Crystal record: NbSn3Te8 (P-6m2)

This crystal was built from NbMo3Se8 (P-6m2; itself made from MoSe2 by substitution) by replacing Mo by Sn, then replacing Se by Te.

The geometry is from PBE+D3(BJ) (420 eV cutoff) under symmetry constraints.

Computing times, on virtual CPUs of a shared Intel Xeon (Granite Rapids) server
Method | k-points | One run
PBE+D3(BJ) | 10×10×2 | 2.4 min on 2 CPUs
r2SCAN+D3(BJ) | 10×10×2 | 3.4 min on 2 CPUs
One run is the wall time to compute the 12-atom cell from scratch, at fixed geometry with those k-points, plus any analysis of its bands, orbitals and charges, which differs between methods.

A machine-learned potential finds that this structure, once disturbed, distorts and gains at least 67 meV per atom. The density of states is a broadened average over interpolated bands, and can be 20% or more from the value at the Fermi level itself.

The crystal is hexagonal (P-6m2). Its primitive cell in POSCAR format:
NbSn3Te8
1.0
1.9768 3.4239 0
1.9768 -3.4239 0
0 0 -25.6466
Te Nb Sn
8 1 3
Direct
0.3333 0.6667 0.0784
0.6667 0.3333 0.8315
0.3333 0.6667 0.9216
0.6667 0.3333 0.6761
0.3333 0.6667 0.5659
0.6667 0.3333 0.3239
0.3333 0.6667 0.4341
0.6667 0.3333 0.1685
0.6667 0.3333 0.5
0.6667 0.3333 0
0.3333 0.6667 0.7491
0.3333 0.6667 0.2509

Property | PBE+D3(BJ)
Formation energy (eV/atom) | −0.098
Volume per atom (Å³) | 28.93
Density of states within 0.4 eV of E_F (states/eV per atom) | 0.63

It has no band gap in PBE+D3(BJ), and the states at the Fermi level are mainly Te p and Nb d.